Ba3SrV2O8 (Amm2)

Ba3SrV2O8 was modelled from Sr2VO4 (I4/mmm) by replacing 75% of the Sr by Ba in an ordered pattern.

How was it computed?
The geometry is from r2SCAN (VASP, 520 eV cutoff) under symmetry constraints. Values from PBEsol (VASP) follow a separate relaxation.

Computing times, on virtual CPUs of a shared Intel Xeon server
Method | k-points | One run
r2SCAN (VASP) | 6×6×6 | 5.8 min on 16 CPUs
PBEsol (VASP) | 6×6×6 | 3.9 min on 12 CPUs
HSE06 (VASP) | 4×3×4 | 74 min on 16 CPUs
One run is the wall time to compute the 14-atom cell from scratch, at fixed geometry with those k-points, plus any analysis of its bands, orbitals and charges, which differs between methods.

r2SCAN tends to overstate a metal's moments. r2SCAN often misses the gap of magnetic compounds like this one. Bulk Ba3SrV2O8 was computed with parallel spins. At its relaxed geometry under PBEsol, one antiparallel start ends about 65 meV per magnetic atom higher, and no other order was tried. That test may not hold for r2SCAN, which finds much larger moments.

Where are the atoms?
The crystal is orthorhombic (Amm2). Its primitive cell in POSCAR format:
Ba3SrV2O8
1.0
3.9321 3.9321 0
3.9375 -3.9375 0
-1.966 -1.966 -6.5589
O V Ba Sr
8 2 3 1
Direct
0.7502 0.2447 0.9963
0.2461 0.7553 0.9963
0.7502 0.7553 0.9963
0.2461 0.2447 0.9963
0.85 0 0.7001
0.3524 0.5 0.7048
0.6437 0.5 0.2873
0.1551 0 0.3103
0.9993 0 0.9986
0.4987 0.5 0.9975
0.6463 0 0.2927
0.145 0.5 0.2899
0.8542 0.5 0.7084
0.3627 0 0.7253

What does the calculation predict?
Method | Formation energy (eV/atom) | Spin moment per atom (μB) | Volume per atom (Å³)
r2SCAN | −3.004 | 0.14 | 14.51
PBEsol | −2.828 | 0.11 | 14.06

It has no band gap in r2SCAN, and the states at the Fermi level are mainly V d. PBEsol+DMFT in the program w2dynamics has no result, as its self-consistent loop didn't settle.

What is known of its stability?
At 0 K, the machine-learned potential PET-OMat-S finds no imaginary vibration in a supercell of 56 atoms. Its r2SCAN energy of mixing from Sr2VO4 and Ba2VO4 in the I4/mmm structure is +17 meV/atom.